Relaxed structures: Mg2SnGeO6

A uniaxial stress strained Mg2SnGeO6 along [1-100]. Positive strain is tensile. The atoms and the rest of the lattice relaxed, so that the only stress is the imposed one.

Mg2SnGeO6 (R3), -1.6% uniaxial strain along [1-100], relaxed in PBEsol (VASP):
10
Lattice="-1.4503 2.5781 -4.6298 2.9224 -0.0023 -4.6379 -1.4503 -2.5828 -4.6324" pbc="T T T"
Ge 0.028 -0.008 -11.795
Mg 0.006 -0.009 -8.919
O -0.009 -1.908 -8.082
O 1.628 0.934 -8.079
O -1.587 0.968 -8.071
O 1.438 -1.096 -5.852
O -1.618 -0.731 -5.853
O 0.213 1.807 -5.848
Mg 0.018 0.004 -4.953
Sn -0.007 0.003 -2.048

Mg2SnGeO6 (R3), -0.8% uniaxial strain along [1-100], relaxed in PBEsol (VASP):
10
Lattice="-1.4659 2.5719 -4.6229 2.9424 -0.0011 -4.6269 -1.4659 -2.5742 -4.6241" pbc="T T T"
Ge 0.013 -0.004 -11.773
Mg 0.003 -0.004 -8.899
O -0.015 -1.9 -8.065
O 1.638 0.932 -8.063
O -1.608 0.966 -8.059
O 1.448 -1.088 -5.84
O -1.642 -0.726 -5.841
O 0.21 1.805 -5.838
Mg 0.009 0.002 -4.948
Sn -0.004 0.001 -2.043

Mg2SnGeO6 (R3), +0.8% uniaxial strain along [1-100], relaxed in PBEsol (VASP):
10
Lattice="-1.497 2.5592 -4.611 2.9824 0.0011 -4.6067 -1.4969 -2.5571 -4.6098" pbc="T T T"
Ge -0.014 0.004 -11.736
Mg -0.003 0.004 -8.864
O -0.026 -1.885 -8.033
O 1.659 0.927 -8.034
O -1.651 0.962 -8.038
O 1.466 -1.073 -5.819
O -1.687 -0.717 -5.818
O 0.204 1.799 -5.821
Mg -0.009 -0.002 -4.94
Sn 0.003 -0.001 -2.034

Mg2SnGeO6 (R3), +1.6% uniaxial strain along [1-100], relaxed in PBEsol (VASP):
10
Lattice="-1.513 2.5526 -4.6061 3.0019 0.0021 -4.5971 -1.513 -2.5485 -4.6038" pbc="T T T"
Ge -0.029 0.007 -11.719
Mg -0.007 0.008 -8.849
O -0.031 -1.877 -8.018
O 1.669 0.925 -8.021
O -1.673 0.959 -8.03
O 1.475 -1.066 -5.809
O -1.711 -0.713 -5.809
O 0.2 1.796 -5.814
Mg -0.019 -0.005 -4.937
Sn 0.006 -0.003 -2.03

Mg2SnGeO6 (R3), +1.6% uniaxial strain along [1-100], other dimensions held, relaxed in PBEsol (VASP):
10
Lattice="-1.505 2.5656 -4.6166 3.0099 0 -4.6166 -1.505 -2.5656 -4.6166" pbc="T T T"
Ge -0.006 0.001 -11.753
Mg 0.005 0.003 -8.876
O -0.019 -1.893 -8.042
O 1.681 0.93 -8.046
O -1.66 0.963 -8.047
O 1.489 -1.077 -5.831
O -1.7 -0.724 -5.826
O 0.21 1.806 -5.831
Mg -0.006 -0.006 -4.957
Sn 0.007 -0.003 -2.04
